Relaxed structures: SnSb

A uniaxial stress strained SnSb along [111]. Positive strain is tensile. The atoms and the rest of the lattice relaxed, so that the only stress is the imposed one.

SnSb (Fm-3m), -2% uniaxial strain along [111], relaxed in PBE (Quantum ESPRESSO) (doubtful):
{"group": "R-3m", "cell": {"a": 4.406, "c": 10.492}, "sites": [["Sb", "3a", 0, 0, 0], ["Sn", "3b", 0, 0, 0.5]]}

SnSb (Fm-3m), -1% uniaxial strain along [111], relaxed in PBE (Quantum ESPRESSO) (doubtful):
{"group": "R-3m", "cell": {"a": 4.388, "c": 10.599}, "sites": [["Sb", "3a", 0, 0, 0], ["Sn", "3b", 0, 0, 0.5]]}

SnSb (Fm-3m), +1% uniaxial strain along [111], relaxed in PBE (Quantum ESPRESSO) (doubtful):
{"group": "R-3m", "cell": {"a": 4.354, "c": 10.813}, "sites": [["Sb", "3a", 0, 0, 0], ["Sn", "3b", 0, 0, 0.5]]}

SnSb (Fm-3m), +2% uniaxial strain along [111], relaxed in PBE (Quantum ESPRESSO) (doubtful):
{"group": "R-3m", "cell": {"a": 4.336, "c": 10.92}, "sites": [["Sb", "3a", 0, 0, 0], ["Sn", "3b", 0, 0, 0.5]]}

SnSb (Fm-3m), +2% uniaxial strain along [111], other dimensions held, relaxed in PBE (Quantum ESPRESSO) (doubtful):
{"group": "R-3m", "cell": {"a": 4.371, "c": 10.92}, "sites": [["Sb", "3a", 0, 0, 0], ["Sn", "3b", 0, 0, 0.5]]}
